Computed properties of BiNbO4 (P2/c)

The starting structure is that of ZrO2 (Pca2_1), with Zr replaced by equal parts of Bi and Nb in one ordered arrangement.

Method
Structure relaxed by PBE in the program VASP. Also run on that structure: the hybrid HSE06@PBE (GPAW). Relaxed separately: the machine-learned potential MACE-MPA-0+D3(BJ).

Computing times, on virtual CPUs of a shared server
Method | k-points | One run
PBE (VASP) | 5×5×5 | not given
HSE06@PBE (GPAW) | 3×3×3 | 5 min on 4 CPUs
MACE-MPA-0+D3(BJ) | n/a | under 1 s on 1 CPU
One run is the wall time to compute the 12-atom cell from scratch, at fixed geometry with those k-points, plus any analysis of its bands, orbitals and charges, which differs between methods.

The HSE06@PBE k-mesh misses a band edge, which was reached by a step of 0.51 eV along the PBE bands. Spin-orbit coupling is left out of the properties listed below, though the crystal holds Bi.

Properties
Property | PBE | HSE06@PBE | MACE-MPA-0+D3(BJ)
Band gap (eV) | 2.26 | 3.77 | n/a
Formation energy (eV/atom) | −2.150 | n/a | −2.283
Volume per atom (Å³) | 13.61 | n/a | 13.32
Mean static permittivity | 62.9 | n/a | n/a
Bulk modulus (GPa) | 106 | n/a | 144

In PBE the gap is direct; the valence edge is mainly O p; the conduction edge is mainly Nb d.

Experiment
A sample of this composition has been made, with a cell that fits P-1 (Muktha et al., 2006).

Stability
At 0 K, PBE finds no imaginary vibration at the zone centre.

Structure
The crystal is monoclinic (P2/c). Its primitive cell in POSCAR format:
BiNbO4
1.0
5.281 0 -0.2669
0 5.7376 0
-0.2691 0 5.4033
O Nb Bi
8 2 2
Direct
0.4962 0.6019 0.4223
0.0038 0.3981 0.6484
0.0345 0.9266 0.5452
0.4655 0.0734 0.5254
0.0038 0.6019 0.1484
0.4655 0.9266 0.0254
0.0345 0.0734 0.0452
0.4962 0.3981 0.9223
0.25 0.1833 0.7853
0.25 0.8167 0.2853
0.75 0.7232 0.7853
0.75 0.2768 0.2853